Relaxed structures: Cd6S5Te

In Cd6S5Te, every Cd atom was replaced by Mg, Zn or Hg. Each began in the structure of Cd6S5Te, and the atoms and the lattice relaxed within its symmetry.

Mg6S5Te (C2), relaxed in PBEsol:
{"group": "C2", "cell": {"a": 12.886, "b": 5.773, "c": 8.179, "beta": 108.23}, "sites": [["Mg", "4c", 0.0027, 0.6444, 0.2699], ["Mg", "4c", 0.1667, 0.1606, 0.5811], ["Mg", "4c", 0.1822, 0.196, 0.0914], ["S", "2b", 0, 0.9157, 0.5], ["S", "4c", 0.1664, 0.4156, 0.8249], ["S", "4c", 0.1709, 0.4146, 0.3424], ["Te", "2a", 0, 0.9218, 0]]}

Hg6S5Te (C2), relaxed in PBEsol:
{"group": "C2", "cell": {"a": 13.366, "b": 5.987, "c": 8.442, "beta": 108.42}, "sites": [["Hg", "4c", 0.004, 0.6471, 0.2649], ["Hg", "4c", 0.1656, 0.1587, 0.5838], ["Hg", "4c", 0.178, 0.193, 0.0874], ["S", "2b", 0, 0.9151, 0.5], ["S", "4c", 0.1665, 0.4192, 0.8262], ["S", "4c", 0.1708, 0.4135, 0.3422], ["Te", "2a", 0, 0.9218, 0]]}

Hg6S5Te (C2), held on the lattice of Cd6S5Te, relaxed in r2SCAN:
{"group": "C2", "cell": {"a": 13.382, "b": 5.985, "c": 8.47, "beta": 108.39}, "sites": [["Hg", "4c", 0.0052, 0.6464, 0.2645], ["Hg", "4c", 0.1653, 0.1564, 0.585], ["Hg", "4c", 0.1776, 0.197, 0.085], ["S", "2b", 0, 0.9136, 0.5], ["S", "4c", 0.1667, 0.4211, 0.8248], ["S", "4c", 0.1712, 0.4111, 0.3429], ["Te", "2a", 0, 0.9224, 0]]}

Hg6S5Te (C2), held on the lattice of Cd6S5Te, relaxed in PBEsol:
{"group": "C2", "cell": {"a": 13.254, "b": 5.932, "c": 8.388, "beta": 108.38}, "sites": [["Hg", "4c", 0.0046, 0.6466, 0.2651], ["Hg", "4c", 0.1655, 0.1578, 0.5847], ["Hg", "4c", 0.1779, 0.1953, 0.0864], ["S", "2b", 0, 0.9145, 0.5], ["S", "4c", 0.1667, 0.4201, 0.8256], ["S", "4c", 0.1709, 0.412, 0.3427], ["Te", "2a", 0, 0.922, 0]]}
